Crystal record: Cr2Co2SiGe (P-3m1)

Cr2Co2SiGe was modelled from MnCoGe (P63/mmc) by replacing Mn by Cr, then making a 2 + 2 superlattice of Ge and Si (0001) planes (on the ordered crystal's own axes).

PBEsol: plane-wave DFT (VASP), gave the structure
PET-OMat-S: machine-learned potential, relaxed for itself
LAK: meta-GGA DFT (VASP), at the PBEsol geometry

Computing times, on virtual CPUs of a shared Intel Xeon server
Method | k-points | One run
PBEsol (VASP) | 9×9×3 | 3.3 min on 6 CPUs
LAK (VASP) | 9×9×3 | 12 min on 4 CPUs
PET-OMat-S | n/a | under 1 s on 1 CPU
One run is the wall time to compute the 12-atom cell from scratch, at fixed geometry with those k-points, plus any analysis of its bands, orbitals and charges, which differs between methods.

The density of states is a broadened average over interpolated bands, and can be 20% or more from the value at the Fermi level itself. The spins were started parallel, and another order may lie lower. The k-mesh alone can make changes of about 3% in the density of states, so its trend here is hardly resolved. A review of the runs doubts the spin moment per atom and density of states from LDA (CP2K), as the run may have ended in a false, metastable or unconverged electronic or spin state.

Property | Method and value
Formation energy (eV/atom) | PBEsol gives −0.243, PET-OMat-S gives −0.222
Spin moment per atom (μB) | PBEsol gives 0.67, LAK gives 1.06
Volume per atom (Å³) | PBEsol gives 11.45, PET-OMat-S gives 11.84
Bulk modulus (GPa) | PET-OMat-S gives 170
Density of states within 0.4 eV of E_F (states/eV per atom) | PBEsol gives 1.08, LAK gives 0.53

It has no band gap in PBEsol, and the states at the Fermi level are mainly Cr d and Co d. Local-orbital LDA in the program CP2K has no result, as it failed a test of convergence.

At 0 K, PET-OMat-S finds no imaginary vibration in a supercell of 48 atoms.

The crystal is trigonal (P-3m1). Its primitive cell in extended XYZ format, in Å:
12
Lattice="4.0022 0 0 -2.0011 3.466 0 0 0 9.9071" pbc="T T T"
Cr 0 0 0
Cr 0 0 4.954
Cr 0 0 2.533
Cr 0 0 7.374
Co 0 2.311 3.821
Co 0 2.311 8.592
Co 2.001 1.155 1.316
Co 2.001 1.155 6.087
Si 2.001 1.155 3.696
Si 0 2.311 6.211
Ge 2.001 1.155 8.663
Ge 0 2.311 1.244